Computed properties of HgMg5S4Se2 (Cm)

HgMg5S4Se2 was built from HgZn5S4Se2 (Cm; itself made from ZnS by substitution) by replacing Zn by Mg.

How was it computed?
The geometry is from r2SCAN (our DFT code, 500 eV cutoff) under symmetry constraints. Single-point runs followed with the hybrid HSE06+D3(BJ)-ATM (our DFT code). Values from PBE (our DFT code) follow a separate relaxation.

Computing times, on virtual CPUs of a shared Intel Xeon (Granite Rapids) server
Method | k-points | One run
r2SCAN (our DFT code) | 7×4×7 | 2.2 min on 4 CPUs
r2SCAN (VASP) | 7×4×7 | not given
PBE (our DFT code) | 7×4×7 | 3.6 min on 2 CPUs
r2SCAN+D4 (our DFT code) | 7×4×7 | 6.2 min on 1 CPU
HSE06+D3(BJ)-ATM (our DFT code) | 4×2×4 | 4.5 min on 4 CPUs
One run is the wall time to compute the 12-atom cell from scratch, at fixed geometry with those k-points, plus any analysis of its bands, orbitals and charges, which differs between methods.

Spin-orbit coupling is left out of the properties listed below, though the crystal holds Hg. The formation energy's elemental references include the S8 molecule.

Where are the atoms?
The crystal is monoclinic (Cm). Its primitive cell in POSCAR format:
HgMg5S4Se2
1.0
-4.1136 0 0
0 -0.0268 6.6496
2.0568 10.6792 0.0155
S Mg Se Hg
4 5 2 1
Direct
0.4437 0.3779 0.8874
0.8888 0.8772 0.7776
0.2278 0.8711 0.4556
0.1106 0.3922 0.2213
0.4384 0.0074 0.8768
0.8924 0.5051 0.7848
0.7791 0.9863 0.5581
0.22 0.5029 0.44
0.5544 0.4816 0.1089
0.7786 0.3737 0.5572
0.5504 0.8687 0.1007
0.1158 0.0058 0.2316

What does the calculation predict?
Property | r2SCAN | HSE06+D3(BJ)-ATM | PBE
Band gap (eV) | 2.07 | 2.53 | 1.56
Formation energy (eV/atom) | −1.372 | n/a | −1.172
Volume per atom (Å³) | 24.34 | n/a | 24.88
Harmonic-mean electron mass (m_e) | 0.263 | n/a | 0.224

In r2SCAN the gap is direct; the valence edge is mainly Se p.

What is known of its stability?
At 0 K, the machine-learned potential PET-OMAD-S finds no imaginary vibration in a supercell of 48 atoms.